Ge5C7 (Pmm2)

This crystal was built from Ge5Si7 (Pmm2; itself made from Si by substitution) by replacing Si by C.

Structure relaxed by PBEsol in the program GPAW. Relaxed separately: the machine-learned potential PET-OMAD-S.

Computing times, on virtual CPUs of a shared server
Method | k-points | One run
PBEsol (GPAW) | 10×9×2 | 3 min on 2 CPUs
PET-OMAD-S | n/a | under 1 s on 1 CPU
One run is the wall time to compute the 12-atom cell from scratch, at fixed geometry with those k-points, plus any analysis of its bands, orbitals and charges, which differs between methods.

A machine-learned potential finds that this structure, once disturbed, distorts and gains at least 80 meV per atom. The density of states is a broadened average over interpolated bands, and can be 20% or more from the value at the Fermi level itself. The formation energy's elemental references include diamond-cubic C.

The crystal is orthorhombic (Pmm2). Its primitive cell in extended XYZ format, in Å:
12
Lattice="2.9684 0 0 0 3.1493 0 0 0 14.0601" pbc="T T T"
C 1.484 0 3.153
C 0 0 2.313
C 0 1.575 5.561
C 1.484 0 7.943
C 1.484 0 13.123
C 0 0 12.304
C 0 1.575 1.485
Ge 1.484 1.575 4.327
Ge 0 0 6.707
Ge 0 1.575 11.087
Ge 1.484 1.575 9.062
Ge 1.484 1.575 0.264

At 0 K, PET-OMAD-S finds no imaginary vibration in a supercell of 48 atoms. In PBEsol it is unstable against its elements.

Property | Method and value
Formation energy (eV/atom) | PBEsol gives 0.831, PET-OMAD-S gives 0.782
Volume per atom (Å³) | PBEsol gives 10.95, PET-OMAD-S gives 10.84
Bulk modulus (GPa) | PET-OMAD-S gives 182
Density of states within 0.4 eV of E_F (states/eV per atom) | PBEsol gives 0.17

It has no band gap in PBEsol, and the states at the Fermi level are mainly Ge s, C p and Ge p. The tight-binding model GFN1-xTB has no result, as it relaxes the crystal to another structure.